Relaxed structures: ScSbTe3

A second layer was laid on a sheet of ScSbTe3, in different stackings. The atoms and the in-plane lattice relaxed, and the threefold axis kept the layers from sliding.

A sheet of ScSbTe3, relaxed in r2SCAN+D3(BJ) (VASP):
5
Lattice="4.2067 0 0 -2.1033 3.6431 0 0 0 20.1555" pbc="T T F"
Te 2.103 1.214 6.649
Sc 0 0 8.13
Te 0 2.429 9.992
Sb 2.103 1.214 12.055
Te 0 0 13.746

A sheet of ScSbTe3, relaxed in PBE+D3(BJ) (VASP):
5
Lattice="4.1699 0 0 -2.0849 3.6112 0 0 0 20.1555" pbc="T T F"
Te 2.085 1.204 6.636
Sc 0 0 8.14
Te 0 2.407 9.987
Sb 2.085 1.204 12.045
Te 0 0 13.763

A sheet of ScSbTe3, relaxed in LDA (SIESTA):
5
Lattice="4.1473 0 0 -2.0737 3.5917 0 0 0 20.1555" pbc="T T F"
Te 2.074 1.197 6.68
Sc 0 0 8.145
Te 0 2.394 9.965
Sb 2.074 1.197 12.03
Te 0 0 13.75

A sheet of ScSbTe3, two layers, parallel, Te over Sb, relaxed in r2SCAN+D3(BJ) (VASP):
10
Lattice="4.2043 0 0 -2.1021 3.641 0 0 0 30.1239" pbc="T T F"
Te 0 0 6.293
Sc 0 2.427 7.775
Te 2.102 1.214 9.637
Sb 0 0 11.701
Te 0 2.427 13.394
Te 0 0 16.726
Sc 0 2.427 18.212
Te 2.102 1.214 20.061
Sb 0 0 22.131
Te 0 2.427 23.82

A sheet of ScSbTe3, two layers, parallel, Te over Sb, relaxed in PBE+D3(BJ) (VASP):
10
Lattice="4.1642 0 0 -2.0821 3.6063 0 0 0 30.1239" pbc="T T F"
Te 0 0 6.374
Sc 0 2.404 7.881
Te 2.082 1.202 9.73
Sb 0 0 11.794
Te 0 2.404 13.518
Te 0 0 16.612
Sc 0 2.404 18.124
Te 2.082 1.202 19.956
Sb 0 0 22.022
Te 0 2.404 23.74

A sheet of ScSbTe3, two layers, parallel, Te over Sb, relaxed in LDA (SIESTA):
10
Lattice="4.1466 0 0 -2.0733 3.5911 0 0 0 30.1239" pbc="T T F"
Te 0 0 6.463
Sc 0 2.394 7.929
Te 2.073 1.197 9.75
Sb 0 0 11.823
Te 0 2.394 13.555
Te 0 0 16.604
Sc 0 2.394 18.085
Te 2.073 1.197 19.892
Sb 0 0 21.966
Te 0 2.394 23.683

A sheet of ScSbTe3, two layers, turned 180°, Te over Sb, relaxed in r2SCAN+D3(BJ) (VASP):
10
Lattice="4.202 0 0 -2.101 3.639 0 0 0 30.1239" pbc="T T F"
Te 0 0 6.307
Sc 0 2.426 7.791
Te 2.101 1.213 9.654
Sb 0 0 11.721
Te 0 2.426 13.415
Te 0 0 16.704
Sc 2.101 1.213 18.195
Te 0 2.426 20.044
Sb 0 0 22.115
Te 2.101 1.213 23.805

A sheet of ScSbTe3, two layers, turned 180°, Te over Sb, relaxed in PBE+D3(BJ) (VASP):
10
Lattice="4.1629 0 0 -2.0815 3.6052 0 0 0 30.1239" pbc="T T F"
Te 0 0 6.402
Sc 0 2.403 7.909
Te 2.081 1.202 9.758
Sb 0 0 11.82
Te 0 2.403 13.542
Te 0 0 16.581
Sc 2.081 1.202 18.1
Te 0 2.403 19.928
Sb 0 0 21.996
Te 2.081 1.202 23.714

A sheet of ScSbTe3, two layers, turned 180°, Te over Sb, relaxed in LDA (SIESTA):
10
Lattice="4.144 0 0 -2.072 3.5888 0 0 0 30.1239" pbc="T T F"
Te 0 0 6.481
Sc 0 2.393 7.949
Te 2.072 1.196 9.769
Sb 0 0 11.842
Te 0 2.393 13.573
Te 0 0 16.578
Sc 2.072 1.196 18.07
Te 0 2.393 19.872
Sb 0 0 21.949
Te 2.072 1.196 23.667

A sheet of ScSbTe3, two layers, turned 180°, Te over Te, relaxed in r2SCAN+D3(BJ) (VASP):
10
Lattice="4.2017 0 0 -2.1008 3.6388 0 0 0 30.8239" pbc="T T F"
Te 0 0 6.322
Sc 0 2.426 7.806
Te 2.101 1.213 9.669
Sb 0 0 11.735
Te 0 2.426 13.43
Te 0 2.426 17.391
Sc 0 0 18.875
Te 2.101 1.213 20.731
Sb 0 2.426 22.799
Te 0 0 24.491

A sheet of ScSbTe3, two layers, turned 180°, Te over Te, relaxed in PBE+D3(BJ) (VASP):
10
Lattice="4.1629 0 0 -2.0814 3.6052 0 0 0 30.8239" pbc="T T F"
Te 0 0 6.405
Sc 0 2.403 7.913
Te 2.081 1.202 9.761
Sb 0 0 11.823
Te 0 2.403 13.549
Te 0 2.403 17.281
Sc 0 0 18.789
Te 2.081 1.202 20.626
Sb 0 2.403 22.692
Te 0 0 24.411

A sheet of ScSbTe3, two layers, turned 180°, Te over Te, relaxed in LDA (SIESTA):
10
Lattice="4.1448 0 0 -2.0724 3.5895 0 0 0 30.8239" pbc="T T F"
Te 0 0 6.485
Sc 0 2.393 7.952
Te 2.072 1.196 9.773
Sb 0 0 11.843
Te 0 2.393 13.574
Te 0 2.393 17.286
Sc 0 0 18.759
Te 2.072 1.196 20.571
Sb 0 2.393 22.644
Te 0 0 24.363

A sheet of ScSbTe3, two layers, turned 180°, Te over a deeper Te, relaxed in r2SCAN+D3(BJ) (VASP):
10
Lattice="4.2055 0 0 -2.1027 3.6421 0 0 0 30.1239" pbc="T T F"
Te 0 0 6.295
Sc 0 2.428 7.777
Te 2.103 1.214 9.638
Sb 0 0 11.7
Te 0 2.428 13.39
Te 2.103 1.214 16.725
Sc 0 2.428 18.214
Te 0 0 20.061
Sb 2.103 1.214 22.131
Te 0 2.428 23.82

A sheet of ScSbTe3, two layers, turned 180°, Te over a deeper Te, relaxed in PBE+D3(BJ) (VASP):
10
Lattice="4.1684 0 0 -2.0842 3.6099 0 0 0 30.1239" pbc="T T F"
Te 0 0 6.397
Sc 0 2.407 7.902
Te 2.084 1.203 9.747
Sb 0 0 11.804
Te 0 2.407 13.522
Te 2.084 1.203 16.597
Sc 0 2.407 18.113
Te 0 0 19.939
Sb 2.084 1.203 22.006
Te 0 2.407 23.723

A sheet of ScSbTe3, two layers, turned 180°, Te over a deeper Te, relaxed in LDA (SIESTA):
10
Lattice="4.1512 0 0 -2.0756 3.595 0 0 0 30.1239" pbc="T T F"
Te 0 0 6.491
Sc 0 2.397 7.954
Te 2.076 1.198 9.77
Sb 0 0 11.838
Te 0 2.397 13.563
Te 2.076 1.198 16.586
Sc 0 2.397 18.072
Te 0 0 19.871
Sb 2.076 1.198 21.945
Te 0 2.397 23.661
